Crystal record: Fe3TlSe3 (P63/m)

Fe3TlSe3 was built from Fe3TlTe3 (P63/m) by replacing Te by Se.

VASP relaxed the cell in PBE, with PBE PAW potentials (Fe, Se, Tl_d), a 450 eV cutoff, Gaussian smearing of 0.1 eV. That geometry also served for r2SCAN (VASP). A copy was also relaxed with the machine-learned potential PET-OMat-S.

Computing times, on virtual CPUs of a shared server
Method | k-points | One run
PBE (VASP) | 4×4×7 | 2.8 min on 6 CPUs
r2SCAN (VASP) | 4×4×7 | 2.9 min on 16 CPUs
PET-OMat-S | n/a | under 1 s on 1 CPU
One run is the wall time to compute the 14-atom cell from scratch, at fixed geometry with those k-points, plus any analysis of its bands, orbitals and charges, which differs between methods.

The density of states is a broadened average over interpolated bands, and can be 20% or more from the value at the Fermi level itself. The spins were started parallel, and another order may lie lower.

{"space_group": "P63/m (No. 176)", "abc_angstrom": [8.951, 8.951, 4.195], "angles": [90, 90, 120], "sites": [["Fe", "6h", 0.1735, 0.1505, 0.25], ["Se", "6h", 0.0459, 0.3348, 0.25], ["Tl", "2d", 0.6667, 0.3333, 0.25]]}

Property | PBE | PET-OMat-S | r2SCAN
Formation energy (eV/atom) | −0.288 | −0.300 | n/a
Spin moment per atom (μB) | 0.87 | n/a | 1.00
Volume per atom (Å³) | 20.79 | 21.83 | n/a
Bulk modulus (GPa) | n/a | 26 | n/a
Density of states within 0.4 eV of E_F (states/eV per atom) | 0.58 | n/a | 0.67

It has no band gap in PBE, and the states at the Fermi level are mainly Fe d.

At 0 K, PET-OMat-S finds no imaginary vibration in a supercell of 56 atoms.